Relaxed structures: TaIr

In TaIr, one Ir atom in 12 (site 2 of 2) was replaced by Mo or Cd. All runs used one cell of 24 atoms, in which the atoms and the lattice relaxed.

Mo substituting for Ir (site 2 of 2) in TaIr (Pmma), 1 in 12, relaxed in r2SCAN (doubtful: the cell, or its vacuum, may be too small for this result):
24
Lattice="0.2699 2.9167 4.7791 0.2699 -2.9167 4.7791 13.8113 0 0.7685" pbc="T T T"
Ta 3.527 -0.034 0.854
Ta 12.698 -0.032 1.874
Ta 8.161 0.003 2.073
Ta 1.328 -0.051 3.079
Ir 3.563 1.458 3.193
Ir 3.638 -1.458 3.309
Ta 5.989 0.012 3.793
Ir 12.916 1.458 4.196
Ir 12.859 -1.458 4.325
Ir 8.268 -1.458 4.458
Ir 8.274 1.458 4.456
Ta 10.543 0.016 4.956
Ir 1.448 1.458 5.267
Mo 1.466 -1.458 5.595
Ta 3.797 0.034 5.633
Ir 6.063 -1.458 6.202
Ir 6.068 1.458 6.215
Ta 12.968 0.032 6.653
Ta 8.431 -0.003 6.852
Ir 10.767 -1.458 7.367
Ir 10.773 1.458 7.404
Ta 1.598 0.051 7.858
Ta 6.259 -0.012 8.572
Ta 10.813 -0.016 9.735

Mo substituting for Ir (site 2 of 2) in TaIr (Pmma), 1 in 12, relaxed in PBEsol (doubtful: the cell, or its vacuum, may be too small for this result):
24
Lattice="0.2666 2.892 4.7649 0.2666 -2.892 4.7649 13.7663 0 0.7592" pbc="T T T"
Ta 3.51 -0.031 0.851
Ta 12.655 -0.028 1.855
Ta 8.134 0.003 2.07
Ta 1.32 -0.049 3.032
Ir 3.566 1.446 3.197
Ir 3.631 -1.446 3.29
Ta 5.962 0.01 3.8
Ir 12.858 1.446 4.188
Ir 12.811 -1.446 4.282
Ir 8.242 -1.446 4.449
Ir 8.247 1.446 4.446
Ta 10.52 0.012 4.953
Ir 1.44 1.446 5.234
Mo 1.454 -1.446 5.532
Ta 3.777 0.031 5.616
Ir 6.048 -1.446 6.198
Ir 6.051 1.446 6.205
Ta 12.921 0.028 6.62
Ta 8.4 -0.003 6.835
Ir 10.722 -1.446 7.352
Ir 10.724 1.446 7.384
Ta 1.586 0.049 7.797
Ta 6.229 -0.01 8.564
Ta 10.787 -0.012 9.718

Mo substituting for Ir (site 2 of 2) in TaIr (Pmma), 1 in 12, relaxed in r2SCAN+SOC (doubtful: the cell, or its vacuum, may be too small for this result):
24
Lattice="0.2681 2.9204 4.7769 0.2681 -2.9204 4.7769 13.7997 0 0.7634" pbc="T T T"
Ta 3.524 -0.034 0.85
Ta 12.686 -0.032 1.867
Ta 8.155 0.003 2.071
Ta 1.326 -0.051 3.078
Ir 3.553 1.46 3.183
Ir 3.632 -1.46 3.306
Ta 5.982 0.012 3.788
Ir 12.908 1.46 4.184
Ir 12.847 -1.46 4.32
Ir 8.26 -1.46 4.454
Ir 8.266 1.46 4.455
Ta 10.533 0.015 4.953
Ir 1.446 1.46 5.268
Mo 1.463 -1.46 5.59
Ta 3.792 0.034 5.627
Ir 6.057 -1.46 6.199
Ir 6.058 1.46 6.209
Ta 12.954 0.032 6.644
Ta 8.423 -0.003 6.848
Ir 10.756 -1.46 7.365
Ir 10.764 1.46 7.399
Ta 1.594 0.051 7.855
Ta 6.25 -0.012 8.565
Ta 10.801 -0.015 9.73

Mo substituting for Ir (site 2 of 2) in TaIr (Pmma), 1 in 12, relaxed in HSE06 (doubtful: the cell, or its vacuum, may be too small for this result):
24
Lattice="0.2782 2.9291 4.7663 0.2782 -2.9291 4.7663 13.7416 0 0.7943" pbc="T T T"
Ta 3.508 -0.04 0.858
Ta 12.645 -0.038 1.91
Ta 8.131 0.004 2.072
Ta 1.328 -0.055 3.099
Ir 3.53 1.465 3.174
Ir 3.627 -1.465 3.326
Ta 5.98 0.018 3.756
Ir 12.877 1.465 4.202
Ir 12.794 -1.465 4.387
Ir 8.235 1.465 4.45
Ir 8.226 -1.465 4.452
Ta 10.472 0.022 4.957
Ir 1.451 1.465 5.271
Mo 1.474 -1.465 5.62
Ta 3.786 0.04 5.624
Ir 6.022 -1.465 6.167
Ir 6.033 1.465 6.19
Ta 12.924 0.038 6.677
Ta 8.41 -0.004 6.839
Ir 10.751 -1.465 7.367
Ir 10.758 1.465 7.416
Ta 1.607 0.055 7.865
Ta 6.258 -0.018 8.522
Ta 10.75 -0.022 9.723

Cd substituting for Ir (site 2 of 2) in TaIr (Pmma), 1 in 12, relaxed in r2SCAN:
24
Lattice="-0.0181 2.8634 4.8597 -0.0181 -2.8634 4.8597 13.8162 0 -0.0517" pbc="T T T"
Ta 3.527 -0.027 0.197
Ta 8.075 0.001 1.57
Ta 12.564 -0.02 1.572
Ir 3.434 -1.432 2.611
Ir 3.446 1.432 2.566
Ta 5.731 -0.001 3.236
Ta 1.166 0.001 3.257
Ir 8.033 -1.432 3.994
Ir 12.649 -1.432 3.984
Ir 8.029 1.432 3.992
Ir 12.689 1.432 3.977
Ta 10.339 0.004 4.578
Ta 3.509 0.027 5.057
Cd 1.094 -1.432 5.69
Ir 5.781 -1.432 5.686
Ir 1.141 1.432 5.701
Ir 5.756 1.432 5.686
Ta 8.057 -0.001 6.43
Ta 12.546 0.02 6.432
Ir 10.312 -1.432 7.073
Ir 10.301 1.432 7.07
Ta 1.147 -0.001 8.117
Ta 5.713 0.001 8.096
Ta 10.321 -0.004 9.438

Cd substituting for Ir (site 2 of 2) in TaIr (Pmma), 1 in 12, relaxed in PBEsol:
24
Lattice="-0.016 2.8472 4.8407 -0.016 -2.8472 4.8407 13.7446 0 -0.0458" pbc="T T T"
Ta 3.506 -0.026 0.173
Ta 8.032 0.001 1.568
Ta 12.503 -0.019 1.578
Ir 3.43 1.424 2.548
Ir 3.419 -1.424 2.584
Ta 1.158 0.001 3.241
Ta 5.706 -0.001 3.219
Ir 7.994 -1.424 3.983
Ir 12.588 -1.424 3.976
Ir 7.991 1.424 3.981
Ir 12.62 1.424 3.977
Ta 10.288 0.004 4.592
Ta 3.49 0.026 5.013
Cd 1.095 -1.424 5.665
Ir 5.747 -1.424 5.659
Ir 1.136 1.424 5.677
Ir 5.727 1.424 5.66
Ta 8.016 -0.001 6.409
Ta 12.487 0.019 6.419
Ir 10.263 -1.424 7.064
Ir 10.253 1.424 7.066
Ta 1.142 -0.001 8.082
Ta 5.69 0.001 8.06
Ta 10.272 -0.004 9.433

Cd substituting for Ir (site 2 of 2) in TaIr (Pmma), 1 in 12, relaxed in r2SCAN+SOC:
24
Lattice="-0.0162 2.8629 4.8587 -0.0162 -2.8629 4.8587 13.8173 0 -0.0463" pbc="T T T"
Ta 3.528 -0.026 0.201
Ta 8.078 0.001 1.571
Ta 12.565 -0.02 1.574
Ir 3.433 -1.431 2.615
Ir 3.445 1.431 2.568
Ta 5.732 -0.001 3.236
Ta 1.167 0.001 3.26
Ir 8.037 -1.431 3.995
Ir 12.652 -1.431 3.988
Ir 8.032 1.431 3.993
Ir 12.693 1.431 3.978
Ta 10.34 0.004 4.582
Ta 3.512 0.026 5.06
Cd 1.097 -1.431 5.692
Ir 5.783 -1.431 5.688
Ir 1.145 1.431 5.703
Ir 5.756 1.431 5.685
Ta 8.062 -0.001 6.43
Ta 12.548 0.02 6.433
Ir 10.317 -1.431 7.075
Ir 10.308 1.431 7.072
Ta 1.15 -0.001 8.119
Ta 5.716 0.001 8.095
Ta 10.323 -0.004 9.44

Cd substituting for Ir (site 2 of 2) in TaIr (Pmma), 1 in 12, relaxed in HSE06:
24
Lattice="-0.0187 2.8577 4.8546 -0.0187 -2.8577 4.8546 13.7862 0 -0.0536" pbc="T T T"
Ta 3.526 -0.028 0.209
Ta 8.062 0.001 1.572
Ta 12.528 -0.022 1.569
Ir 3.426 -1.429 2.604
Ir 3.441 1.429 2.56
Ta 5.71 -0.002 3.235
Ta 1.17 0.002 3.252
Ir 8.014 -1.429 3.992
Ir 12.616 -1.429 3.976
Ir 8.008 1.429 3.988
Ir 12.664 1.429 3.964
Ta 10.314 0.005 4.557
Ta 3.507 0.028 5.064
Cd 1.086 -1.429 5.68
Ir 5.774 -1.429 5.683
Ir 1.137 1.429 5.693
Ir 5.747 1.429 5.686
Ta 8.044 -0.001 6.427
Ta 12.51 0.022 6.423
Ir 10.286 -1.429 7.066
Ir 10.276 1.429 7.062
Ta 1.152 -0.002 8.106
Ta 5.691 0.002 8.09
Ta 10.296 -0.005 9.411
